Relaxed structures: Y2ScAlN4

In Y2ScAlN4, every Al atom was replaced by B, Ga or In. Each began in the structure of Y2ScAlN4, and the atoms and the lattice relaxed within its symmetry.

Y2ScAlN4 (I-4m2), unstable to distortion according to a learned potential, relaxed in PBEsol (VASP):
{"group": "I-4m2", "cell": {"a": 4.675, "c": 8.98}, "sites": [["Al", "2c", 0, 0.5, 0.25], ["N", "4e", 0, 0, 0.2593], ["N", "4f", 0, 0.5, 0.0206], ["Sc", "2b", 0, 0, 0.5], ["Y", "2a", 0, 0, 0], ["Y", "2d", 0, 0.5, 0.75]]}

Y2ScBN4 (I-4m2), unstable to distortion according to a learned potential, relaxed in PBEsol (VASP):
{"group": "I-4m2", "cell": {"a": 4.827, "c": 8.312}, "sites": [["B", "2c", 0, 0.5, 0.25], ["N", "4e", 0, 0, 0.2597], ["N", "4f", 0, 0.5, 0.0648], ["Sc", "2b", 0, 0, 0.5], ["Y", "2a", 0, 0, 0], ["Y", "2d", 0, 0.5, 0.75]]}

Y2ScGaN4 (I-4m2), unstable to distortion according to a learned potential, relaxed in PBEsol (VASP):
{"group": "I-4m2", "cell": {"a": 4.709, "c": 9.038}, "sites": [["Ga", "2c", 0, 0.5, 0.25], ["N", "4e", 0, 0, 0.2597], ["N", "4f", 0, 0.5, 0.0128], ["Sc", "2b", 0, 0, 0.5], ["Y", "2a", 0, 0, 0], ["Y", "2d", 0, 0.5, 0.75]]}

Y2ScInN4 (I-4m2), relaxed in r2SCAN (VASP):
{"group": "I-4m2", "cell": {"a": 4.775, "c": 9.428}, "sites": [["In", "2c", 0, 0.5, 0.25], ["N", "4e", 0, 0, 0.2598], ["N", "4f", 0, 0.5, 0.5001], ["Sc", "2b", 0, 0, 0.5], ["Y", "2a", 0, 0, 0], ["Y", "2d", 0, 0.5, 0.75]]}
